Relaxed structures: GaP

In GaP, one P atom in 18 was replaced by Cl or Br. All runs used one cell of 36 atoms, in which the atoms and the lattice relaxed.

Cl substituting for P in GaP (P63mc), 1 in 18, relaxed in r2SCAN:
{"group": "R3m", "cell": {"a": 11.622, "c": 18.978}, "sites": [["Cl", "3a", 0, 0, 0.6794], ["Ga", "3a", 0, 0, 0.2231], ["Ga", "3a", 0, 0, 0.5406], ["Ga", "3a", 0, 0, 0.8876], ["Ga", "9b", 0.2088, 0.4176, 0.3929], ["Ga", "9b", 0.2206, 0.1103, 0.0563], ["Ga", "9b", 0.2216, 0.4431, 0.0548], ["Ga", "18c", 0.0011, 0.334, 0.8888], ["P", "3a", 0, 0, 0.0133], ["P", "3a", 0, 0, 0.3482], ["P", "9b", 0.2205, 0.4411, 0.1801], ["P", "9b", 0.2212, 0.4425, 0.5145], ["P", "9b", 0.2214, 0.1107, 0.181], ["P", "18c", 0.0001, 0.3314, 0.0134]]}

Cl substituting for P in GaP (P63mc), 1 in 18, relaxed in PBEsol:
{"group": "R3m", "cell": {"a": 11.598, "c": 18.91}, "sites": [["Cl", "3a", 0, 0, 0.6802], ["Ga", "3a", 0, 0, 0.2233], ["Ga", "3a", 0, 0, 0.541], ["Ga", "3a", 0, 0, 0.8875], ["Ga", "9b", 0.2095, 0.4189, 0.3923], ["Ga", "9b", 0.2204, 0.1102, 0.0562], ["Ga", "9b", 0.2216, 0.4432, 0.055], ["Ga", "18c", 0.0013, 0.3338, 0.8886], ["P", "3a", 0, 0, 0.0132], ["P", "3a", 0, 0, 0.3485], ["P", "9b", 0.2203, 0.4407, 0.1804], ["P", "9b", 0.2212, 0.1106, 0.181], ["P", "9b", 0.2214, 0.4428, 0.5146], ["P", "18c", 0.0003, 0.331, 0.0134]]}

Br substituting for P in GaP (P63mc), 1 in 18, relaxed in r2SCAN:
{"group": "R3m", "cell": {"a": 11.648, "c": 19.008}, "sites": [["Br", "3a", 0, 0, 0.6809], ["Ga", "3a", 0, 0, 0.223], ["Ga", "3a", 0, 0, 0.5371], ["Ga", "3a", 0, 0, 0.8872], ["Ga", "9b", 0.2049, 0.4099, 0.3945], ["Ga", "9b", 0.2203, 0.1101, 0.0564], ["Ga", "9b", 0.2214, 0.4428, 0.0542], ["Ga", "18c", 0.0012, 0.3345, 0.8887], ["P", "3a", 0, 0, 0.0133], ["P", "3a", 0, 0, 0.3482], ["P", "9b", 0.2202, 0.4403, 0.1794], ["P", "9b", 0.2207, 0.4414, 0.5152], ["P", "9b", 0.2215, 0.1107, 0.181], ["P", "18c", 0.0006, 0.331, 0.0133]]}

Br substituting for P in GaP (P63mc), 1 in 18, relaxed in PBEsol:
{"group": "R3m", "cell": {"a": 11.62, "c": 18.942}, "sites": [["Br", "3a", 0, 0, 0.6813], ["Ga", "3a", 0, 0, 0.2232], ["Ga", "3a", 0, 0, 0.5373], ["Ga", "3a", 0, 0, 0.8872], ["Ga", "9b", 0.2055, 0.4109, 0.3941], ["Ga", "9b", 0.22, 0.11, 0.0564], ["Ga", "9b", 0.2214, 0.4429, 0.0543], ["Ga", "18c", 0.0013, 0.3343, 0.8886], ["P", "3a", 0, 0, 0.0131], ["P", "3a", 0, 0, 0.3485], ["P", "9b", 0.22, 0.4399, 0.1795], ["P", "9b", 0.2209, 0.4419, 0.5154], ["P", "9b", 0.2213, 0.1106, 0.1811], ["P", "18c", 0.0006, 0.3305, 0.0133]]}
